Orthorhombic Fe3CoNi8 from first principles

The starting structure is that of Ni3Fe (Pm-3m), with 1/9 of the Ni replaced by Co in one ordered arrangement.

VASP relaxed the cell in PBEsol, with PBE PAW potentials (Fe, Co, Ni), a 500 eV cutoff, Gaussian smearing of 0.1 eV. That geometry also served for r2SCAN (VASP). A copy was also relaxed with the machine-learned potential PET-OMat-S.

Computing times, on virtual CPUs of a shared server
Method | k-points | One run
PBEsol (VASP) | 9×9×3 | 3 min on 8 CPUs
r2SCAN (VASP) | 9×9×3 | 5.6 min on 16 CPUs
PET-OMat-S | n/a | under 1 s on 1 CPU
One run is the wall time to compute the 12-atom cell from scratch, at fixed geometry with those k-points, plus any analysis of its bands, orbitals and charges, which differs between methods.

The density of states is a broadened average over interpolated bands, and can be 20% or more from the value at the Fermi level itself. The spins were started parallel, and another order may lie lower.

Orthorhombic, Pmmm (No. 47), with a = 3.473 Å, b = 3.513 Å, c = 10.404 Å
Fe 2q (0, 0, 0.3354), 1a (0, 0, 0)
Co 1d (1/2, 0, 1/2)
Ni 2r (0, 1/2, 0.1670), 2t (1/2, 1/2, 0.3339), 2s (1/2, 0, 0.1668), 1f (1/2, 1/2, 0), 1g (0, 1/2, 1/2)

Formation energy (eV/atom): PBEsol gives −0.073, PET-OMat-S gives −0.080
Spin moment per atom (μB): PBEsol gives 1.21, r2SCAN gives 1.37
Volume per atom (Å³): PBEsol gives 10.58, PET-OMat-S gives 11.00
Bulk modulus (GPa): PET-OMat-S gives 169
Density of states within 0.4 eV of E_F (states/eV per atom): PBEsol gives 0.84, r2SCAN gives 0.53

It has no band gap in PBEsol, and the states at the Fermi level are mainly Ni d.

At 0 K, PET-OMat-S finds no imaginary vibration in a supercell of 48 atoms.